Magnetic moments of LiFeSb2O7 (C2)

The starting structure is that of LiFeAs2O7 (C2), with As replaced by Sb.

VASP relaxed the atoms and the lattice in PBE+U, with PBE PAW potentials (Li_sv, O, Fe_pv, Sb), a 520 eV cutoff, Gaussian smearing of 0.05 eV, U = 5.3 eV on Fe d and 5×4×2 k-points along the computed cell's own vectors. r2SCAN was run once at that geometry, with no U, from the same starting spins. The spins are collinear and spin–orbit coupling is left out, so no moment has an orbital part. An atom's moment is the part within a sphere round it, so the atoms' moments needn't add up to the cell's. In a test, such moments on V to Ni lay typically 0.2 to 0.4 μB from measured ordered moments. In a test, a search of spin orders like the one below ended with antiparallel spins for three in four known antiferromagnets, and with parallel ones for seven in eight ferromagnets.

Computing times, on virtual CPUs of a shared server
Method | k-points | Work | Runs | Total CPU time
PBE+U (VASP) | 5×4×2 | 1 cell of 22 atoms, relaxed | 9 | 2.5 h
r2SCAN (VASP) | 5×4×2 | 1 cell of 22 atoms, fixed geometry | 1 | 66 min
A total includes any relaxation, mostly from another method's geometry, and further runs for band edges, spin states, other properties or references, whose cells and meshes can differ.

A machine-learned potential finds that the relaxed structure, once disturbed, distorts and gains about 58 meV per atom or more. The PBE+U formation energy is against the pure elements, each relaxed by the same method but with no U on Fe. It includes the fitted corrections of Wang et al. (2021) that the Materials Project uses: −0.687 eV for each O and −2.256 eV for each Fe. In a test on known compounds, such values lay typically 0.05 eV per atom from measured enthalpies, and over 0.18 in one case of ten. It doesn't show whether the crystal is stable against other compounds.

The crystal is monoclinic (C2). Its 22-atom cell in fractional coordinates:
a, b, c = 5.287, 5.467, 10.665 Å; α, β, γ = 78.09°, 100.69°, 96.93°
Li 0 0.4335 0.1888
Li 0 0.9335 0.6888
O 0.8703 0.1201 0.138
O 0.1297 0.3531 0.3709
O 0.7312 0.6295 0.3513
O 0.2688 0.2878 0.0096
O 0.2757 0.754 0.1196
O 0.7243 0.6975 0.0632
O 0.5 0.1218 0.2927
O 0.8703 0.6201 0.638
O 0.1297 0.8531 0.8709
O 0.7312 0.1295 0.8513
O 0.2688 0.7878 0.5096
O 0.2757 0.254 0.6196
O 0.7243 0.1975 0.5632
O 0.5 0.6218 0.7927
Fe 0 0.5183 0.4939
Fe 0 0.0183 0.9939
Sb 0.6145 0.8799 0.2084
Sb 0.3855 0.1274 0.4559
Sb 0.6145 0.3799 0.7084
Sb 0.3855 0.6274 0.9559

Spin moments in μB, in the same order of atoms:
PBE+U: 0.00 0.00 −0.08 0.08 0.09 −0.10 −0.04 −0.04 0.01 0.08 −0.08 −0.09 0.10 0.04 0.04 −0.01 4.30 −4.30 0.01 0.02 −0.01 −0.02
r2SCAN: 0.00 0.00 −0.10 0.11 0.12 −0.13 −0.05 −0.06 0.02 0.10 −0.11 −0.12 0.13 0.05 0.06 −0.02 4.13 −4.13 0.01 0.02 −0.01 −0.02

Property | Method and value
Net spin moment of the 22-atom cell | PBE+U gives 0.00 μB, r2SCAN gives 0.00 μB
Formation energy | PBE+U gives −1.817 eV/atom
Volume | PBE+U gives 13.42 Å³ per atom

In PBE+U the state given has antiparallel spins that cancel, and a gap at the computed k-points. Its spins started with sizes of 5 μB on Fe. The cell was doubled to hold this order. The crystal was first relaxed from a start with parallel spins, and two other patterns of signs were then tried at that geometry. The lower lay 4 meV per atom of Fe below the first state, so it was relaxed in its turn and is the one given. The first had parallel spins, with a net moment of 10.00 μB for this cell. So small a difference leaves the true order open. The relaxation kept the symmetry of the atoms and their starting spins. Any distortions of under 0.02 Å were then averaged out.